Relaxed structures: MoSn2S6

Biaxial strain was applied to MoSn2S6 in the (001) plane. Positive strain is tensile. Indices refer to the conventional cell of the ordered crystal (C2/m). The atoms and the rest of the lattice relaxed, so that the only stress is the imposed one.

MoSn2S6 (C2/m), -1.2% biaxial strain in the (001) plane, spin-polarized, relaxed in rev-vdW-DF2 (VASP):
{"group": "C2/m", "cell": {"a": 12.874, "b": 3.488, "c": 8.618, "beta": 100.71}, "sites": [["Mo", "2c", 0, 0, 0.5], ["S", "4i", 0.0205, 0, 0.7832], ["S", "4i", 0.1368, 0.5, 0.5182], ["S", "4i", 0.181, 0.5, 0.1371], ["Sn", "4i", 0.1725, 0.5, 0.8286]]}

MoSn2S6 (C2/m), -2.4% biaxial strain in the (001) plane, spin-polarized, relaxed in rev-vdW-DF2 (VASP):
{"group": "C2/m", "cell": {"a": 12.718, "b": 3.446, "c": 8.667, "beta": 100.51}, "sites": [["Mo", "2c", 0, 0, 0.5], ["S", "4i", 0.0191, 0, 0.7816], ["S", "4i", 0.1393, 0.5, 0.5193], ["S", "4i", 0.1784, 0.5, 0.1351], ["Sn", "4i", 0.1729, 0.5, 0.8284]]}

MoSn2S6 (C2/m), -3.6% biaxial strain in the (001) plane, spin-polarized, relaxed in rev-vdW-DF2 (VASP):
{"group": "C2/m", "cell": {"a": 12.562, "b": 3.403, "c": 8.761, "beta": 100.7}, "sites": [["Mo", "2c", 0, 0, 0.5], ["S", "4i", 0.018, 0, 0.779], ["S", "4i", 0.1417, 0.5, 0.5213], ["S", "4i", 0.1754, 0.5, 0.1318], ["Sn", "4i", 0.1738, 0.5, 0.8279]]}

MoSn2S6 (C2/m), -3.6% biaxial strain in the (001) plane, other dimensions held, spin-polarized, relaxed in rev-vdW-DF2 (VASP):
{"group": "C2/m", "cell": {"a": 12.562, "b": 3.403, "c": 8.564, "beta": 100.59}, "sites": [["Mo", "2c", 0, 0, 0.5], ["S", "4i", 0.0177, 0, 0.7845], ["S", "4i", 0.1413, 0.5, 0.518], ["S", "4i", 0.1766, 0.5, 0.1367], ["Sn", "4i", 0.1728, 0.5, 0.8286]]}
